Relaxed structures: LaScNi4

One point defect at a time was put into LaScNi4: Ni vacancy; La vacancy; Sc-on-La antisite. The perfect cell has 24 atoms. Its lattice was held, and the atoms relaxed.

LaScNi4 (F-43m), relaxed in PBEsol:
{"group": "F-43m", "cell": {"a": 7.036}, "sites": [["La", "4a", 0, 0, 0], ["Ni", "16e", 0.1239, 0.1239, 0.3761], ["Sc", "4d", 0.25, 0.25, 0.75]]}

LaScNi4 (F-43m), relaxed in r2SCAN+rVV10:
{"group": "F-43m", "cell": {"a": 7.062}, "sites": [["La", "4a", 0, 0, 0], ["Ni", "16e", 0.1236, 0.1236, 0.3764], ["Sc", "4d", 0.25, 0.25, 0.75]]}

A neutral Ni vacancy in LaScNi4 (F-43m), 24-atom cell, relaxed in r2SCAN:
{"group": "R3m", "cell": {"a": 10.03, "c": 12.284}, "sites": [["La", "3a", 0, 0, 0.0179], ["La", "9b", 0.1802, 0.3603, 0.3248], ["Ni", "9b", 0.0828, 0.1656, 0.8024], ["Ni", "9b", 0.1624, 0.0812, 0.4542], ["Ni", "9b", 0.17, 0.3399, 0.9589], ["Ni", "18c", 0.0803, 0.4106, 0.7914], ["Sc", "3a", 0, 0, 0.2669], ["Sc", "9b", 0.1765, 0.353, 0.5741]]}

A neutral Ni vacancy in LaScNi4 (F-43m), 24-atom cell, relaxed in PBEsol:
{"group": "R3m", "cell": {"a": 9.95, "c": 12.186}, "sites": [["La", "3a", 0, 0, 0.0156], ["La", "9b", 0.1791, 0.3583, 0.326], ["Ni", "9b", 0.0828, 0.1656, 0.8012], ["Ni", "9b", 0.1627, 0.0813, 0.4552], ["Ni", "9b", 0.17, 0.34, 0.9588], ["Ni", "18c", 0.0806, 0.4115, 0.7911], ["Sc", "3a", 0, 0, 0.2648], ["Sc", "9b", 0.1754, 0.3508, 0.5751]]}

A neutral Ni vacancy in LaScNi4 (F-43m), 24-atom cell, relaxed in r2SCAN+rVV10:
{"group": "R3m", "cell": {"a": 9.987, "c": 12.231}, "sites": [["La", "3a", 0, 0, 0.0168], ["La", "9b", 0.1801, 0.3601, 0.3253], ["Ni", "9b", 0.0829, 0.1658, 0.8017], ["Ni", "9b", 0.1623, 0.0812, 0.4546], ["Ni", "9b", 0.17, 0.3399, 0.9589], ["Ni", "18c", 0.0806, 0.4111, 0.7914], ["Sc", "3a", 0, 0, 0.2656], ["Sc", "9b", 0.1759, 0.3517, 0.5747]]}

A neutral La vacancy in LaScNi4 (F-43m), 24-atom cell, relaxed in r2SCAN:
{"group": "P-43m", "cell": {"a": 7.092}, "sites": [["La", "3c", 0, 0.5, 0.5], ["Ni", "4e", 0.3772, 0.3772, 0.3772], ["Ni", "12i", 0.1265, 0.1265, 0.3777], ["Sc", "4e", 0.1819, 0.1819, 0.8181]]}

A neutral La vacancy in LaScNi4 (F-43m), 24-atom cell, relaxed in PBEsol:
{"group": "P-43m", "cell": {"a": 7.036}, "sites": [["La", "3c", 0, 0.5, 0.5], ["Ni", "4e", 0.3771, 0.3771, 0.3771], ["Ni", "12i", 0.127, 0.127, 0.3783], ["Sc", "4e", 0.1841, 0.1841, 0.8159]]}

A neutral La vacancy in LaScNi4 (F-43m), 24-atom cell, relaxed in r2SCAN+rVV10:
{"group": "P-43m", "cell": {"a": 7.062}, "sites": [["La", "3c", 0, 0.5, 0.5], ["Ni", "4e", 0.3773, 0.3773, 0.3773], ["Ni", "12i", 0.1267, 0.1267, 0.3779], ["Sc", "4e", 0.1833, 0.1833, 0.8167]]}

A neutral Sc-on-La antisite in LaScNi4 (F-43m), 24-atom cell, relaxed in r2SCAN:
{"group": "P-43m", "cell": {"a": 7.092}, "sites": [["La", "3c", 0, 0.5, 0.5], ["Ni", "4e", 0.3759, 0.3759, 0.3759], ["Ni", "12i", 0.1198, 0.1198, 0.3676], ["Sc", "1a", 0, 0, 0], ["Sc", "4e", 0.2426, 0.2426, 0.7574]]}

A neutral Sc-on-La antisite in LaScNi4 (F-43m), 24-atom cell, relaxed in PBEsol:
{"group": "P-43m", "cell": {"a": 7.036}, "sites": [["La", "3c", 0, 0.5, 0.5], ["Ni", "4e", 0.3756, 0.3756, 0.3756], ["Ni", "12i", 0.1204, 0.1204, 0.3683], ["Sc", "1a", 0, 0, 0], ["Sc", "4e", 0.2433, 0.2433, 0.7567]]}

A neutral Sc-on-La antisite in LaScNi4 (F-43m), 24-atom cell, relaxed in r2SCAN+rVV10:
{"group": "P-43m", "cell": {"a": 7.062}, "sites": [["La", "3c", 0, 0.5, 0.5], ["Ni", "4e", 0.3759, 0.3759, 0.3759], ["Ni", "12i", 0.1199, 0.1199, 0.3678], ["Sc", "1a", 0, 0, 0], ["Sc", "4e", 0.2431, 0.2431, 0.7569]]}
